Relaxed structures: CoAs

Biaxial strain was applied to CoAs in the (001) plane. Positive strain is tensile. The atoms and the rest of the lattice relaxed, so that the only stress is the imposed one.

CoAs (Pnma), spin-polarized, relaxed in PBE (VASP):
{"group": "Pnma", "cell": {"a": 5.266, "b": 3.494, "c": 5.861}, "sites": [["As", "4c", 0.2011, 0.25, 0.4117], ["Co", "4c", 0.0006, 0.25, 0.7995]]}

CoAs (Pnma), -3% biaxial strain in the (001) plane, spin-polarized, relaxed in PBE (VASP):
{"group": "Pnma", "cell": {"a": 5.107, "b": 3.389, "c": 6.057}, "sites": [["As", "4c", 0.2035, 0.25, 0.4167], ["Co", "4c", 0.0006, 0.75, 0.2039]]}

CoAs (Pnma), -1.5% biaxial strain in the (001) plane, spin-polarized, relaxed in PBE (VASP):
{"group": "Pnma", "cell": {"a": 5.186, "b": 3.442, "c": 5.957}, "sites": [["As", "4c", 0.2023, 0.25, 0.4141], ["Co", "4c", 0.0001, 0.25, 0.7978]]}

CoAs (Pnma), +1.5% biaxial strain in the (001) plane, spin-polarized, relaxed in PBE (VASP):
{"group": "Pnma", "cell": {"a": 5.344, "b": 3.547, "c": 5.768}, "sites": [["As", "4c", 0.2, 0.25, 0.4094], ["Co", "4c", 0.0006, 0.25, 0.8012]]}

CoAs (Pnma), +3% biaxial strain in the (001) plane, spin-polarized, relaxed in PBE (VASP):
{"group": "Pnma", "cell": {"a": 5.423, "b": 3.599, "c": 5.677}, "sites": [["As", "4c", 0.1988, 0.25, 0.4072], ["Co", "4c", 0.0002, 0.25, 0.8029]]}

CoAs (Pnma), +3% biaxial strain in the (001) plane, other dimensions held, spin-polarized, relaxed in PBE (VASP):
{"group": "Pnma", "cell": {"a": 5.423, "b": 3.599, "c": 5.862}, "sites": [["As", "4c", 0.2028, 0.25, 0.41], ["Co", "4c", 0.0023, 0.75, 0.2017]]}
